Relaxed structures: Ba2Au3AgGa4

One point defect at a time was put into Ba2Au3AgGa4: Ba vacancy; Ga-on-Au antisite (5-fold site). The perfect cell has 30 atoms. Its lattice was held, and the atoms relaxed.

Ba2Au3AgGa4 (P-4m2), relaxed in r2SCAN:
{"group": "P-4m2", "cell": {"a": 4.657, "c": 10.534}, "sites": [["Ag", "1a", 0, 0, 0], ["Au", "1b", 0.5, 0.5, 0], ["Au", "2g", 0, 0.5, 0.3746], ["Ba", "2g", 0, 0.5, 0.7469], ["Ga", "1c", 0.5, 0.5, 0.5], ["Ga", "1d", 0, 0, 0.5], ["Ga", "2g", 0, 0.5, 0.1218]]}

Ba2Au3AgGa4 (P-4m2), relaxed in PBEsol:
{"group": "P-4m2", "cell": {"a": 4.6, "c": 10.456}, "sites": [["Ag", "1a", 0, 0, 0], ["Au", "1b", 0.5, 0.5, 0], ["Au", "2g", 0, 0.5, 0.3733], ["Ba", "2g", 0, 0.5, 0.7468], ["Ga", "1c", 0.5, 0.5, 0.5], ["Ga", "1d", 0, 0, 0.5], ["Ga", "2g", 0, 0.5, 0.1229]]}

A neutral Ba vacancy in Ba2Au3AgGa4 (P-4m2), 30-atom cell, relaxed in r2SCAN:
29
Lattice="4.6568 4.6568 0 -9.3135 4.6568 0 0 0 10.5339" pbc="T T T"
Au -2.232 2.3 0.031
Au 2.232 2.357 0.031
Ag -4.657 4.657 0.004
Au -2.328 6.985 0.013
Ag -0.027 0.142 0.072
Ag 0.027 4.515 0.072
Ga -2.299 4.606 1.294
Ga -7.015 4.708 1.294
Ga 2.328 4.657 1.366
Ba -4.67 7.006 2.654
Ba 0.014 6.965 2.654
Au -6.962 4.638 3.907
Au -2.351 4.676 3.907
Au 2.328 4.657 3.976
Ga 0.039 0.093 5.176
Ga 2.244 2.294 5.178
Ga -2.244 2.363 5.178
Ga -0.039 4.564 5.176
Ga -4.657 4.657 5.255
Ga -2.328 6.985 5.259
Au 0 2.328 6.58
Au -4.664 6.992 6.583
Au 0.007 6.978 6.583
Ba 2.328 4.657 7.826
Ba -6.969 4.639 7.892
Ba -2.344 4.674 7.892
Ga 0 2.328 9.178
Ga 0.049 6.912 9.35
Ga -4.706 7.058 9.35

A neutral Ba vacancy in Ba2Au3AgGa4 (P-4m2), 30-atom cell, relaxed in PBEsol:
29
Lattice="4.5999 4.5999 0 -9.1998 4.5999 0 0 0 10.4563" pbc="T T T"
Au -2.217 2.268 0.025
Au 2.217 2.332 0.025
Ag -4.6 4.6 0
Au -2.3 6.9 0.009
Ag -0.031 0.122 0.059
Ag 0.031 4.477 0.059
Ga -6.931 4.648 1.29
Ga -2.269 4.552 1.29
Ga 2.3 4.6 1.368
Ba -4.607 6.912 2.632
Ba 0.007 6.888 2.632
Au -6.877 4.58 3.873
Au -2.323 4.62 3.873
Au 2.3 4.6 3.941
Ga 0.035 0.064 5.153
Ga -2.241 2.331 5.153
Ga 2.241 2.269 5.153
Ga -0.035 4.536 5.153
Ga -4.6 4.6 5.227
Ga -2.3 6.9 5.228
Au 0 2.3 6.53
Au -4.609 6.909 6.558
Au 0.009 6.891 6.558
Ba -6.887 4.587 7.831
Ba -2.313 4.612 7.831
Ba 2.3 4.6 7.769
Ga 0 2.3 9.102
Ga 0.043 6.834 9.25
Ga -4.643 6.966 9.25

A neutral Ga-on-Au antisite (5-fold site) in Ba2Au3AgGa4 (P-4m2), 30-atom cell, relaxed in r2SCAN:
30
Lattice="4.6568 4.6568 0 -9.3135 4.6568 0 0 0 10.5339" pbc="T T T"
Au -2.398 2.358 0
Au -6.915 6.956 0
Ga -6.967 4.629 1.296
Ga -2.347 4.685 1.296
Ga 2.328 4.657 1.256
Ba 0 2.328 2.577
Ba -4.682 7.005 2.7
Ba 0.025 6.965 2.7
Au -2.316 4.646 3.95
Au -6.998 4.667 3.95
Au 2.328 4.657 3.953
Ga -4.657 4.657 5.247
Ga -2.328 6.985 5.246
Ga -0.006 0.081 5.28
Ga -2.244 2.323 5.282
Ga 2.244 2.334 5.282
Ga 0.006 4.575 5.28
Au -4.685 7.013 6.526
Au 0.028 6.957 6.526
Ga 0 2.328 6.72
Ba -6.974 4.645 7.845
Ba -2.339 4.668 7.845
Ba 2.328 4.657 7.891
Ga -4.68 2.351 9.2
Ga -4.634 6.962 9.2
Ga 0 2.328 9.381
Ag -4.657 4.657 10.528
Ag -0.026 4.722 10.528
Au -2.328 6.985 10.526
Ag -4.631 9.249 10.528

A neutral Ga-on-Au antisite (5-fold site) in Ba2Au3AgGa4 (P-4m2), 30-atom cell, relaxed in PBEsol:
30
Lattice="4.5999 4.5999 0 -9.1998 4.5999 0 0 0 10.4563" pbc="T T T"
Au -2.377 2.335 0.001
Au -6.823 6.865 0.001
Ga -6.878 4.571 1.305
Ga -2.322 4.629 1.305
Ga 2.3 4.6 1.251
Ba 0 2.3 2.556
Ba -4.624 6.918 2.678
Ba 0.024 6.881 2.678
Au -6.916 4.614 3.913
Au -2.284 4.586 3.913
Au 2.3 4.6 3.899
Ga -0.011 0.076 5.242
Ga -2.222 2.289 5.244
Ga 2.222 2.311 5.244
Ga 0.011 4.524 5.242
Ga -4.6 4.6 5.209
Ga -2.3 6.9 5.208
Au -4.628 6.927 6.493
Au 0.028 6.872 6.493
Ga 0 2.3 6.691
Ba -6.891 4.591 7.783
Ba -2.309 4.609 7.783
Ba 2.3 4.6 7.837
Ga -4.627 2.328 9.11
Ga -4.572 6.872 9.11
Ga 0 2.3 9.316
Ag -4.6 4.6 10.448
Ag -0.033 4.674 10.45
Au -2.3 6.9 10.447
Ag -4.567 9.126 10.45
